Relaxed structures: IrAl3

The amount of Cd in IrAl3 was varied, by putting it in place of one Ir atom in cells of 72, 32 and 16 atoms. In each cell the atoms and the lattice relaxed.

Cd substituting for Ir in IrAl3 (P63/mmc), 5.56% Cd, relaxed in r2SCAN (our DFT code) (doubtful: the cells may differ in a second way, such as a distortion that only some of them made, so their differences needn't come from the stated change):
{"group": "R3m", "cell": {"a": 12.867, "c": 23.207}, "sites": [["Al", "3a", 0, 0, 0.0805], ["Al", "3a", 0, 0, 0.1943], ["Al", "3a", 0, 0, 0.4183], ["Al", "3a", 0, 0, 0.5296], ["Al", "3a", 0, 0, 0.7467], ["Al", "3a", 0, 0, 0.8572], ["Al", "9b", 0.1013, 0.5507, 0.6625], ["Al", "9b", 0.1092, 0.5546, 0.1414], ["Al", "9b", 0.1099, 0.2197, 0.639], ["Al", "9b", 0.1106, 0.5553, 0.4725], ["Al", "9b", 0.1108, 0.2215, 0.1214], ["Al", "9b", 0.1108, 0.2216, 0.3021], ["Al", "9b", 0.2114, 0.1057, 0.3634], ["Al", "9b", 0.2172, 0.4344, 0.5817], ["Al", "9b", 0.2178, 0.4356, 0.6986], ["Al", "9b", 0.2183, 0.4365, 0.9167], ["Al", "9b", 0.2213, 0.1107, 0.5818], ["Al", "9b", 0.2215, 0.443, 0.3617], ["Al", "18c", 0.0014, 0.3369, 0.0811], ["Al", "18c", 0.0041, 0.3278, 0.1941], ["Cd", "3a", 0, 0, 0.967], ["Ir", "3a", 0, 0, 0.3065], ["Ir", "3a", 0, 0, 0.6389], ["Ir", "9b", 0.2178, 0.1089, 0.4726], ["Ir", "9b", 0.2204, 0.4409, 0.8072], ["Ir", "9b", 0.2207, 0.1104, 0.8053], ["Ir", "18c", 0.0049, 0.3359, 0.3044]]}

Cd substituting for Ir in IrAl3 (P63/mmc), 5.56% Cd, relaxed in PBEsol (our DFT code) (doubtful: the cells may differ in a second way, such as a distortion that only some of them made, so their differences needn't come from the stated change):
{"group": "R3m", "cell": {"a": 12.857, "c": 23.194}, "sites": [["Al", "3a", 0, 0, 0.0802], ["Al", "3a", 0, 0, 0.1949], ["Al", "3a", 0, 0, 0.4183], ["Al", "3a", 0, 0, 0.53], ["Al", "3a", 0, 0, 0.7464], ["Al", "3a", 0, 0, 0.8571], ["Al", "9b", 0.1027, 0.5514, 0.6606], ["Al", "9b", 0.1094, 0.5547, 0.1435], ["Al", "9b", 0.1098, 0.2197, 0.6372], ["Al", "9b", 0.1101, 0.5551, 0.4708], ["Al", "9b", 0.1107, 0.2214, 0.1238], ["Al", "9b", 0.111, 0.222, 0.3031], ["Al", "9b", 0.2114, 0.1057, 0.3634], ["Al", "9b", 0.2158, 0.4315, 0.6987], ["Al", "9b", 0.2176, 0.4351, 0.5811], ["Al", "9b", 0.2187, 0.4375, 0.9166], ["Al", "9b", 0.222, 0.111, 0.5813], ["Al", "9b", 0.222, 0.111, 0.6948], ["Al", "18c", 0.0028, 0.34, 0.0812], ["Al", "18c", 0.0029, 0.3273, 0.1946], ["Cd", "3a", 0, 0, 0.9669], ["Ir", "3a", 0, 0, 0.3066], ["Ir", "3a", 0, 0, 0.6386], ["Ir", "9b", 0.2196, 0.1098, 0.4724], ["Ir", "9b", 0.2203, 0.1102, 0.8049], ["Ir", "9b", 0.221, 0.4421, 0.8072], ["Ir", "18c", 0.0035, 0.3351, 0.3047]]}

Cd substituting for Ir in IrAl3 (P63/mmc), 12.5% Cd, relaxed in r2SCAN (our DFT code):
{"group": "P-6m2", "cell": {"a": 8.61, "c": 7.777}, "sites": [["Al", "1c", "1/3", "2/3", 0], ["Al", "1d", "1/3", "2/3", 0.5], ["Al", "2g", 0, 0, 0.3276], ["Al", "2i", "2/3", "1/3", 0.1649], ["Al", "3j", 0.3335, 0.1668, 0], ["Al", "3k", 0.3235, 0.1617, 0.5], ["Al", "6n", 0.0111, 0.5055, 0.3253], ["Al", "6n", 0.1662, 0.3324, 0.1687], ["Cd", "1f", "2/3", "1/3", 0.5], ["Ir", "1a", 0, 0, 0], ["Ir", "3j", 0.5003, 0.0007, 0], ["Ir", "3k", 0.1684, 0.3368, 0.5]]}

Cd substituting for Ir in IrAl3 (P63/mmc), 12.5% Cd, relaxed in PBEsol (our DFT code):
{"group": "P-6m2", "cell": {"a": 8.62, "c": 7.745}, "sites": [["Al", "1c", "1/3", "2/3", 0], ["Al", "1d", "1/3", "2/3", 0.5], ["Al", "2g", 0, 0, 0.1727], ["Al", "2i", "2/3", "1/3", 0.3344], ["Al", "3j", 0.3228, 0.1614, 0], ["Al", "3k", 0.3331, 0.1665, 0.5], ["Al", "6n", 0.0138, 0.5069, 0.1747], ["Al", "6n", 0.1657, 0.3313, 0.3308], ["Cd", "1e", "2/3", "1/3", 0], ["Ir", "1b", 0, 0, 0.5], ["Ir", "3j", 0.1681, 0.3363, 0], ["Ir", "3k", 0.5008, 0.0016, 0.5]]}

Cd substituting for Ir in IrAl3 (P63/mmc), 25% Cd, relaxed in r2SCAN (our DFT code) (doubtful: the cells may differ in a second way, such as a distortion that only some of them made, so their differences needn't come from the stated change):
16
Lattice="4.2315 0 0 -2.1157 3.6646 0 0 0 17.5116" pbc="T T T"
Cd -0.003 2.44 1.483
Al 2.113 3.662 3.101
Al 2.113 1.219 4.398
Al -0.003 2.44 5.585
Al 2.113 3.662 6.94
Ir 2.113 1.219 7.13
Al -0.003 2.44 8.328
Al 2.113 1.219 9.622
Al 2.113 3.662 10.943
Ir -0.003 2.44 10.957
Al 2.113 1.219 12.27
Al -0.003 2.44 13.527
Ir 2.113 1.219 14.802
Al 2.113 3.662 14.915
Al -0.003 2.44 16.2
Al 2.113 1.219 17.5

Cd substituting for Ir in IrAl3 (P63/mmc), 25% Cd, relaxed in PBEsol (our DFT code) (doubtful: the cells may differ in a second way, such as a distortion that only some of them made, so their differences needn't come from the stated change):
16
Lattice="4.2332 0 0 -2.1166 3.666 0 0 0 17.2804" pbc="T T T"
Al 2.114 1.219 0.108
Cd -0.003 2.441 1.504
Al 2.114 3.663 2.985
Al 2.114 1.219 4.26
Al -0.003 2.441 5.44
Al 2.114 3.663 6.795
Ir 2.114 1.219 6.994
Al -0.003 2.441 8.19
Al 2.114 1.219 9.48
Ir -0.003 2.441 10.815
Al 2.114 3.663 10.801
Al 2.114 1.219 12.131
Al -0.003 2.441 13.378
Ir 2.114 1.219 14.658
Al 2.114 3.663 14.757
Al -0.003 2.441 16.045

Cd substituting for Ir in IrAl3 (P63/mmc), 25% Cd, relaxed in LDA (GPAW) (doubtful: the cells may differ in a second way, such as a distortion that only some of them made, so their differences needn't come from the stated change):
16
Lattice="4.2034 0 0 -2.1017 3.6402 0 0 0 17.1454" pbc="T T T"
Al 2.099 1.211 0.141
Cd -0.003 2.424 1.47
Al 2.099 3.638 2.899
Al 2.099 1.211 4.212
Al -0.003 2.424 5.393
Al 2.099 3.638 6.74
Ir 2.099 1.211 6.939
Al -0.003 2.424 8.127
Al 2.099 1.211 9.41
Ir -0.003 2.424 10.737
Al 2.099 3.638 10.722
Al 2.099 1.211 12.044
Al -0.003 2.424 13.284
Ir 2.099 1.211 14.557
Al 2.099 3.638 14.655
Al -0.003 2.424 15.93

Cd substituting for Ir in IrAl3 (P63/mmc), 25% Cd, relaxed in LAK (VASP) (doubtful: the cells may differ in a second way, such as a distortion that only some of them made, so their differences needn't come from the stated change):
16
Lattice="4.2374 0 0 -2.1187 3.6697 0 0 0 17.7168" pbc="T T T"
Cd -0.003 2.444 1.563
Al 2.116 3.667 3.348
Al 2.116 1.22 4.514
Al -0.003 2.444 5.678
Al 2.116 3.667 7.03
Ir 2.116 1.22 7.238
Al -0.003 2.444 8.424
Al 2.116 1.22 9.733
Ir -0.003 2.444 11.067
Al 2.116 3.667 11.053
Al 2.116 1.22 12.378
Al -0.003 2.444 13.646
Ir 2.116 1.22 14.912
Al 2.116 3.667 15.037
Al -0.003 2.444 16.343
Al 2.116 1.22 17.586
